Relaxed structures: InAl3P3As

In InAl3P3As, every As atom was replaced by N or Sb. Each began in the structure of InAl3P3As, and the atoms and the lattice relaxed within its symmetry.

InAl3P3As (Pmm2), relaxed in MS2 (VASP):
{"group": "Pmm2", "cell": {"a": 3.97, "b": 3.972, "c": 11.277}, "sites": [["Al", "1a", 0, 0, 0.9934], ["Al", "1d", 0.5, 0.5, 0.2472], ["Al", "1d", 0.5, 0.5, 0.7571], ["As", "1c", 0.5, 0, 0.1204], ["In", "1a", 0, 0, 0.5021], ["P", "1b", 0, 0.5, 0.3631], ["P", "1b", 0, 0.5, 0.8753], ["P", "1c", 0.5, 0, 0.6413]]}

InAl3P3As (Pmm2), relaxed in rev-vdW-DF2 (CP2K):
{"group": "Pmm2", "cell": {"a": 4.003, "b": 4.003, "c": 11.349}, "sites": [["Al", "1a", 0, 0, 0.9931], ["Al", "1d", 0.5, 0.5, 0.2472], ["Al", "1d", 0.5, 0.5, 0.7571], ["As", "1c", 0.5, 0, 0.1202], ["In", "1a", 0, 0, 0.5025], ["P", "1b", 0, 0.5, 0.363], ["P", "1b", 0, 0.5, 0.875], ["P", "1c", 0.5, 0, 0.6418]]}

InAl3P3N (Pmm2), relaxed in r2SCAN (VASP):
{"group": "Pmm2", "cell": {"a": 3.764, "b": 3.766, "c": 10.383}, "sites": [["Al", "1a", 0, 0, 0.9568], ["Al", "1d", 0.5, 0.5, 0.2246], ["Al", "1d", 0.5, 0.5, 0.8031], ["In", "1a", 0, 0, 0.5153], ["N", "1b", 0, 0.5, 0.8804], ["P", "1b", 0, 0.5, 0.3576], ["P", "1c", 0.5, 0, 0.0908], ["P", "1c", 0.5, 0, 0.6714]]}

InAl3P3N (Pmm2), relaxed in PBEsol (Quantum ESPRESSO):
{"group": "Pmm2", "cell": {"a": 3.771, "b": 3.774, "c": 10.271}, "sites": [["Al", "1a", 0, 0, 0.9539], ["Al", "1d", 0.5, 0.5, 0.2239], ["Al", "1d", 0.5, 0.5, 0.8057], ["In", "1a", 0, 0, 0.5162], ["N", "1b", 0, 0.5, 0.8803], ["P", "1b", 0, 0.5, 0.3582], ["P", "1c", 0.5, 0, 0.0891], ["P", "1c", 0.5, 0, 0.6727]]}

InAl3P3N (Pmm2), relaxed in LDA (GPAW):
{"group": "Pmm2", "cell": {"a": 3.746, "b": 3.748, "c": 10.2}, "sites": [["Al", "1a", 0, 0, 0.9537], ["Al", "1d", 0.5, 0.5, 0.2244], ["Al", "1d", 0.5, 0.5, 0.8053], ["In", "1a", 0, 0, 0.5163], ["N", "1b", 0, 0.5, 0.8799], ["P", "1b", 0, 0.5, 0.359], ["P", "1c", 0.5, 0, 0.0892], ["P", "1c", 0.5, 0, 0.6721]]}

InAl3P3N (Pmm2), relaxed in MS2 (VASP):
{"group": "Pmm2", "cell": {"a": 3.765, "b": 3.769, "c": 10.345}, "sites": [["Al", "1a", 0, 0, 0.9559], ["Al", "1d", 0.5, 0.5, 0.2239], ["Al", "1d", 0.5, 0.5, 0.8042], ["In", "1a", 0, 0, 0.5156], ["N", "1b", 0, 0.5, 0.8806], ["P", "1b", 0, 0.5, 0.3571], ["P", "1c", 0.5, 0, 0.0899], ["P", "1c", 0.5, 0, 0.6727]]}

InAl3P3N (Pmm2), relaxed in rev-vdW-DF2 (CP2K):
{"group": "Pmm2", "cell": {"a": 3.789, "b": 3.791, "c": 10.457}, "sites": [["Al", "1a", 0, 0, 0.9584], ["Al", "1d", 0.5, 0.5, 0.2243], ["Al", "1d", 0.5, 0.5, 0.802], ["In", "1a", 0, 0, 0.5149], ["N", "1b", 0, 0.5, 0.8808], ["P", "1b", 0, 0.5, 0.3566], ["P", "1c", 0.5, 0, 0.0912], ["P", "1c", 0.5, 0, 0.6716]]}

InAl3P3Sb (Pmm2), relaxed in PBEsol (Quantum ESPRESSO):
{"group": "Pmm2", "cell": {"a": 4.054, "b": 4.055, "c": 11.462}, "sites": [["Al", "1a", 0, 0, 0.9778], ["Al", "1d", 0.5, 0.5, 0.2629], ["Al", "1d", 0.5, 0.5, 0.7513], ["In", "1a", 0, 0, 0.5079], ["P", "1b", 0, 0.5, 0.3747], ["P", "1b", 0, 0.5, 0.8643], ["P", "1c", 0.5, 0, 0.6406], ["Sb", "1c", 0.5, 0, 0.1205]]}

InAl3P3Sb (Pmm2), relaxed in LDA (GPAW):
{"group": "Pmm2", "cell": {"a": 4.026, "b": 4.027, "c": 11.375}, "sites": [["Al", "1a", 0, 0, 0.9783], ["Al", "1d", 0.5, 0.5, 0.2629], ["Al", "1d", 0.5, 0.5, 0.751], ["In", "1a", 0, 0, 0.5077], ["P", "1b", 0, 0.5, 0.3751], ["P", "1b", 0, 0.5, 0.8643], ["P", "1c", 0.5, 0, 0.6399], ["Sb", "1c", 0.5, 0, 0.1207]]}

InAl3P3Sb (Pmm2), relaxed in MS2 (VASP):
{"group": "Pmm2", "cell": {"a": 4.058, "b": 4.059, "c": 11.513}, "sites": [["Al", "1a", 0, 0, 0.9776], ["Al", "1d", 0.5, 0.5, 0.2629], ["Al", "1d", 0.5, 0.5, 0.7516], ["In", "1a", 0, 0, 0.5079], ["P", "1b", 0, 0.5, 0.3741], ["P", "1b", 0, 0.5, 0.8643], ["P", "1c", 0.5, 0, 0.6412], ["Sb", "1c", 0.5, 0, 0.1203]]}

InAl3P3Sb (Pmm2), relaxed in rev-vdW-DF2 (CP2K):
{"group": "Pmm2", "cell": {"a": 4.09, "b": 4.092, "c": 11.587}, "sites": [["Al", "1a", 0, 0, 0.9779], ["Al", "1d", 0.5, 0.5, 0.2624], ["Al", "1d", 0.5, 0.5, 0.7517], ["In", "1a", 0, 0, 0.508], ["P", "1b", 0, 0.5, 0.3736], ["P", "1b", 0, 0.5, 0.8644], ["P", "1c", 0.5, 0, 0.6417], ["Sb", "1c", 0.5, 0, 0.1202]]}

InAl3P3Sb (Pmm2), held on the lattice of InAl3P3As, relaxed in r2SCAN (VASP):
{"group": "Pmm2", "cell": {"a": 3.976, "b": 3.976, "c": 11.268}, "sites": [["Al", "1a", 0, 0, 0.9771], ["Al", "1d", 0.5, 0.5, 0.2633], ["Al", "1d", 0.5, 0.5, 0.7517], ["In", "1a", 0, 0, 0.5081], ["P", "1b", 0, 0.5, 0.374], ["P", "1b", 0, 0.5, 0.8642], ["P", "1c", 0.5, 0, 0.6415], ["Sb", "1c", 0.5, 0, 0.1202]]}

InAl3P3Sb (Pmm2), held on the lattice of InAl3P3As, relaxed in PBEsol (Quantum ESPRESSO):
{"group": "Pmm2", "cell": {"a": 3.972, "b": 3.972, "c": 11.237}, "sites": [["Al", "1a", 0, 0, 0.9772], ["Al", "1d", 0.5, 0.5, 0.2633], ["Al", "1d", 0.5, 0.5, 0.7515], ["In", "1a", 0, 0, 0.508], ["P", "1b", 0, 0.5, 0.3744], ["P", "1b", 0, 0.5, 0.8641], ["P", "1c", 0.5, 0, 0.641], ["Sb", "1c", 0.5, 0, 0.1204]]}

InAl3P3Sb (Pmm2), held on the lattice of InAl3P3As, relaxed in LDA (GPAW):
{"group": "Pmm2", "cell": {"a": 3.946, "b": 3.946, "c": 11.152}, "sites": [["Al", "1a", 0, 0, 0.9777], ["Al", "1d", 0.5, 0.5, 0.2633], ["Al", "1d", 0.5, 0.5, 0.7512], ["In", "1a", 0, 0, 0.5079], ["P", "1b", 0, 0.5, 0.3748], ["P", "1b", 0, 0.5, 0.8642], ["P", "1c", 0.5, 0, 0.6404], ["Sb", "1c", 0.5, 0, 0.1206]]}

InAl3P3Sb (Pmm2), held on the lattice of InAl3P3As, relaxed in MS2 (VASP):
{"group": "Pmm2", "cell": {"a": 3.97, "b": 3.972, "c": 11.277}, "sites": [["Al", "1a", 0, 0, 0.9769], ["Al", "1d", 0.5, 0.5, 0.2633], ["Al", "1d", 0.5, 0.5, 0.7517], ["In", "1a", 0, 0, 0.508], ["P", "1b", 0, 0.5, 0.3739], ["P", "1b", 0, 0.5, 0.8641], ["P", "1c", 0.5, 0, 0.6417], ["Sb", "1c", 0.5, 0, 0.1202]]}

InAl3P3Sb (Pmm2), held on the lattice of InAl3P3As, relaxed in rev-vdW-DF2 (CP2K):
{"group": "Pmm2", "cell": {"a": 4.003, "b": 4.003, "c": 11.349}, "sites": [["Al", "1a", 0, 0, 0.9773], ["Al", "1d", 0.5, 0.5, 0.2627], ["Al", "1d", 0.5, 0.5, 0.7519], ["In", "1a", 0, 0, 0.5081], ["P", "1b", 0, 0.5, 0.3733], ["P", "1b", 0, 0.5, 0.8643], ["P", "1c", 0.5, 0, 0.6422], ["Sb", "1c", 0.5, 0, 0.1201]]}
